Relaxed structures: TiTe3

Hydrostatic pressure was applied to TiTe3. The atoms and the lattice relaxed at each pressure.

TiTe3 (P21/m), at 2 GPa, relaxed in r2SCAN+D3(BJ) (our DFT code):
{"group": "P2_1/m", "cell": {"a": 5.809, "b": 3.685, "c": 9.739, "beta": 98.37}, "sites": [["Te", "2e", 0.0738, 0.75, 0.8303], ["Te", "2e", 0.2659, 0.25, 0.5492], ["Te", "2e", 0.4066, 0.25, 0.1599], ["Ti", "2e", 0.2117, 0.75, 0.3295]]}

TiTe3 (P21/m), at 2 GPa, relaxed in rVV10 (our DFT code):
{"group": "P2_1/m", "cell": {"a": 5.93, "b": 3.727, "c": 9.873, "beta": 97.87}, "sites": [["Te", "2e", 0.0684, 0.75, 0.8315], ["Te", "2e", 0.2645, 0.25, 0.549], ["Te", "2e", 0.4125, 0.25, 0.1602], ["Ti", "2e", 0.2139, 0.75, 0.329]]}

TiTe3 (P21/m), at 2 GPa, relaxed in HSE06+D3(BJ) (our DFT code):
{"group": "P2_1/m", "cell": {"a": 5.668, "b": 3.619, "c": 9.42, "beta": 99.39}, "sites": [["Te", "2e", 0.0844, 0.75, 0.8338], ["Te", "2e", 0.2675, 0.25, 0.5533], ["Te", "2e", 0.3964, 0.25, 0.1507], ["Ti", "2e", 0.208, 0.75, 0.3275]]}

TiTe3 (P21/m), at 4 GPa, relaxed in r2SCAN+D3(BJ) (our DFT code):
{"group": "P2_1/m", "cell": {"a": 5.763, "b": 3.643, "c": 9.586, "beta": 98.41}, "sites": [["Te", "2e", 0.0766, 0.75, 0.8339], ["Te", "2e", 0.2659, 0.25, 0.5513], ["Te", "2e", 0.4064, 0.25, 0.1562], ["Ti", "2e", 0.2106, 0.75, 0.3283]]}

TiTe3 (P21/m), at 4 GPa, relaxed in rVV10 (our DFT code):
{"group": "P2_1/m", "cell": {"a": 5.878, "b": 3.684, "c": 9.723, "beta": 98.26}, "sites": [["Te", "2e", 0.0746, 0.75, 0.8346], ["Te", "2e", 0.2654, 0.25, 0.5512], ["Te", "2e", 0.4087, 0.25, 0.1564], ["Ti", "2e", 0.2115, 0.75, 0.3281]]}

TiTe3 (P21/m), at 4 GPa, relaxed in HSE06+D3(BJ) (our DFT code):
{"group": "P2_1/m", "cell": {"a": 5.639, "b": 3.568, "c": 9.314, "beta": 99.28}, "sites": [["Te", "2e", 0.0852, 0.75, 0.8373], ["Te", "2e", 0.267, 0.25, 0.5549], ["Te", "2e", 0.3993, 0.25, 0.1486], ["Ti", "2e", 0.2077, 0.75, 0.3263]]}

TiTe3 (P21/m), at 8 GPa, relaxed in r2SCAN+D3(BJ) (our DFT code):
{"group": "P2_1/m", "cell": {"a": 5.69, "b": 3.573, "c": 9.371, "beta": 98.48}, "sites": [["Te", "2e", 0.0798, 0.75, 0.8383], ["Te", "2e", 0.2662, 0.25, 0.5544], ["Te", "2e", 0.4067, 0.25, 0.1515], ["Ti", "2e", 0.2098, 0.75, 0.3272]]}

TiTe3 (P21/m), at 8 GPa, relaxed in rVV10 (our DFT code):
{"group": "P2_1/m", "cell": {"a": 5.795, "b": 3.609, "c": 9.505, "beta": 98.41}, "sites": [["Te", "2e", 0.0786, 0.75, 0.839], ["Te", "2e", 0.2659, 0.25, 0.5544], ["Te", "2e", 0.4081, 0.25, 0.1518], ["Ti", "2e", 0.2103, 0.75, 0.3274]]}

TiTe3 (P21/m), at 8 GPa, relaxed in HSE06+D3(BJ) (our DFT code):
{"group": "P2_1/m", "cell": {"a": 5.584, "b": 3.5, "c": 9.144, "beta": 99.11}, "sites": [["Te", "2e", 0.0861, 0.75, 0.842], ["Te", "2e", 0.2662, 0.25, 0.5571], ["Te", "2e", 0.4029, 0.25, 0.1462], ["Ti", "2e", 0.2074, 0.75, 0.3254]]}

TiTe3 (P21/m), at 8 GPa, relaxed in LDA (CP2K):
{"group": "P2_1/m", "cell": {"a": 5.69, "b": 3.517, "c": 9.29, "beta": 98.33}, "sites": [["Te", "2e", 0.0785, 0.75, 0.84], ["Te", "2e", 0.2661, 0.25, 0.5555], ["Te", "2e", 0.4092, 0.25, 0.1511], ["Ti", "2e", 0.2107, 0.75, 0.3281]]}
